Relaxed structures: InGaAl2P4

In InGaAl2P4, one In atom in 4 was replaced by Ti or Pb. All runs used one cell of 32 atoms, in which the atoms and the lattice relaxed.

InGaAl2P4 (Amm2), relaxed in r2SCAN:
{"group": "Amm2", "cell": {"a": 3.943, "b": 7.907, "c": 11.137}, "sites": [["Al", "4d", 0, 0.2499, 0.2499], ["Ga", "2b", 0.5, 0, 0.5004], ["In", "2b", 0.5, 0, 0.0006], ["P", "2a", 0, 0, 0.3749], ["P", "2a", 0, 0, 0.8633], ["P", "4e", 0.5, 0.2396, 0.6305]]}

InGaAl2P4 (Amm2), relaxed in PBEsol:
{"group": "Amm2", "cell": {"a": 3.934, "b": 7.889, "c": 11.098}, "sites": [["Al", "4d", 0, 0.2494, 0.2499], ["Ga", "2b", 0.5, 0, 0.5003], ["In", "2b", 0.5, 0, 0.0006], ["P", "2a", 0, 0, 0.3752], ["P", "2a", 0, 0, 0.8634], ["P", "4e", 0.5, 0.2396, 0.6302]]}

InGaAl2P4 (Amm2), relaxed in r2SCAN+rVV10:
{"group": "Amm2", "cell": {"a": 3.933, "b": 7.888, "c": 11.108}, "sites": [["Al", "4d", 0, 0.2497, 0.2499], ["Ga", "2b", 0.5, 0, 0.5004], ["In", "2b", 0.5, 0, 0.0006], ["P", "2a", 0, 0, 0.375], ["P", "2a", 0, 0, 0.8632], ["P", "4e", 0.5, 0.2396, 0.6304]]}

Ti substituting for In in InGaAl2P4 (Amm2), 1 in 4, spin-polarized, relaxed in r2SCAN:
{"group": "Imm2", "cell": {"a": 7.886, "b": 15.647, "c": 11.181}, "sites": [["Al", "8e", 0.2496, 0.1249, 0.75], ["Al", "8e", 0.2499, 0.1244, 0.2499], ["Ga", "2a", 0, 0, 0.4999], ["Ga", "2b", 0, 0.5, 0.4998], ["Ga", "4d", 0, 0.2501, 0.5004], ["In", "2a", 0, 0, 0.9993], ["In", "4d", 0, 0.2537, 0.0012], ["P", "4c", 0.2402, 0.5, 0.6289], ["P", "4c", 0.2443, 0, 0.6287], ["P", "4d", 0, 0.1251, 0.3747], ["P", "4d", 0, 0.1272, 0.864], ["P", "4d", 0, 0.3748, 0.3746], ["P", "4d", 0, 0.3824, 0.8652], ["P", "8e", 0.2392, 0.2501, 0.6305], ["Ti", "2b", 0, 0.5, 0.0039]]}

Ti substituting for In in InGaAl2P4 (Amm2), 1 in 4, spin-polarized, relaxed in PBEsol:
{"group": "Imm2", "cell": {"a": 7.873, "b": 15.622, "c": 11.104}, "sites": [["Al", "8e", 0.2485, 0.3754, 0.249], ["Al", "8e", 0.2496, 0.1243, 0.251], ["Ga", "2a", 0, 0, 0.5004], ["Ga", "2b", 0, 0.5, 0.4998], ["Ga", "4d", 0, 0.2503, 0.5003], ["In", "2a", 0, 0, 0.9995], ["In", "4d", 0, 0.2518, 0.0015], ["P", "4c", 0.2398, 0.5, 0.6292], ["P", "4c", 0.2475, 0, 0.6258], ["P", "4d", 0, 0.1252, 0.3751], ["P", "4d", 0, 0.1262, 0.8623], ["P", "4d", 0, 0.375, 0.3748], ["P", "4d", 0, 0.3822, 0.8683], ["P", "8e", 0.2388, 0.2506, 0.6307], ["Ti", "2b", 0, 0.5, 0.0031]]}

Ti substituting for In in InGaAl2P4 (Amm2), 1 in 4, spin-polarized, relaxed in r2SCAN+rVV10:
{"group": "Imm2", "cell": {"a": 7.867, "b": 15.605, "c": 11.155}, "sites": [["Al", "8e", 0.2497, 0.1244, 0.2499], ["Al", "8e", 0.2497, 0.1249, 0.7501], ["Ga", "2a", 0, 0, 0.4998], ["Ga", "2b", 0, 0.5, 0.4997], ["Ga", "4d", 0, 0.2502, 0.5004], ["In", "2a", 0, 0, 0.9993], ["In", "4d", 0, 0.254, 0.0012], ["P", "4c", 0.2401, 0.5, 0.6288], ["P", "4c", 0.2441, 0, 0.6286], ["P", "4d", 0, 0.1251, 0.3747], ["P", "4d", 0, 0.1273, 0.8642], ["P", "4d", 0, 0.3748, 0.3746], ["P", "4d", 0, 0.3827, 0.8651], ["P", "8e", 0.2391, 0.2501, 0.6304], ["Ti", "2b", 0, 0.5, 0.0043]]}

Pb substituting for In in InGaAl2P4 (Amm2), 1 in 4, relaxed in r2SCAN:
{"group": "Imm2", "cell": {"a": 7.955, "b": 15.792, "c": 11.189}, "sites": [["Al", "8e", 0.2458, 0.1259, 0.7525], ["Al", "8e", 0.2491, 0.1253, 0.2471], ["Ga", "2a", 0, 0, 0.4956], ["Ga", "2b", 0, 0.5, 0.4993], ["Ga", "4d", 0, 0.2499, 0.4993], ["In", "2a", 0, 0, 0.0009], ["In", "4d", 0, 0.2524, 0.0026], ["P", "4c", 0.2189, 0, 0.6379], ["P", "4c", 0.2393, 0.5, 0.629], ["P", "4d", 0, 0.1254, 0.3722], ["P", "4d", 0, 0.1269, 0.8681], ["P", "4d", 0, 0.3723, 0.8566], ["P", "4d", 0, 0.3751, 0.3734], ["P", "8e", 0.2387, 0.2489, 0.6298], ["Pb", "2b", 0, 0.5, 0.0081]]}

Pb substituting for In in InGaAl2P4 (Amm2), 1 in 4, relaxed in PBEsol:
{"group": "Imm2", "cell": {"a": 7.932, "b": 15.745, "c": 11.139}, "sites": [["Al", "8e", 0.2467, 0.1262, 0.752], ["Al", "8e", 0.2489, 0.1249, 0.2475], ["Ga", "2a", 0, 0, 0.4923], ["Ga", "2b", 0, 0.5, 0.4989], ["Ga", "4d", 0, 0.2504, 0.4989], ["In", "2a", 0, 0, 0.0014], ["In", "4d", 0, 0.2518, 0.0037], ["P", "4c", 0.2172, 0, 0.6363], ["P", "4c", 0.2388, 0.5, 0.6288], ["P", "4d", 0, 0.1259, 0.372], ["P", "4d", 0, 0.1267, 0.8677], ["P", "4d", 0, 0.3733, 0.8592], ["P", "4d", 0, 0.3754, 0.3731], ["P", "8e", 0.2378, 0.2494, 0.6298], ["Pb", "2b", 0, 0.5, 0.0111]]}

Pb substituting for In in InGaAl2P4 (Amm2), 1 in 4, relaxed in r2SCAN+rVV10:
{"group": "Imm2", "cell": {"a": 7.936, "b": 15.738, "c": 11.158}, "sites": [["Al", "8e", 0.2459, 0.126, 0.7526], ["Al", "8e", 0.249, 0.1252, 0.2471], ["Ga", "2a", 0, 0, 0.4952], ["Ga", "2b", 0, 0.5, 0.4991], ["Ga", "4d", 0, 0.2499, 0.4993], ["In", "2a", 0, 0, 0.0008], ["In", "4d", 0, 0.2527, 0.0028], ["P", "4c", 0.2183, 0, 0.6379], ["P", "4c", 0.2393, 0.5, 0.6288], ["P", "4d", 0, 0.1254, 0.3722], ["P", "4d", 0, 0.1271, 0.8682], ["P", "4d", 0, 0.3727, 0.8566], ["P", "4d", 0, 0.3751, 0.3733], ["P", "8e", 0.2386, 0.249, 0.6298], ["Pb", "2b", 0, 0.5, 0.0087]]}
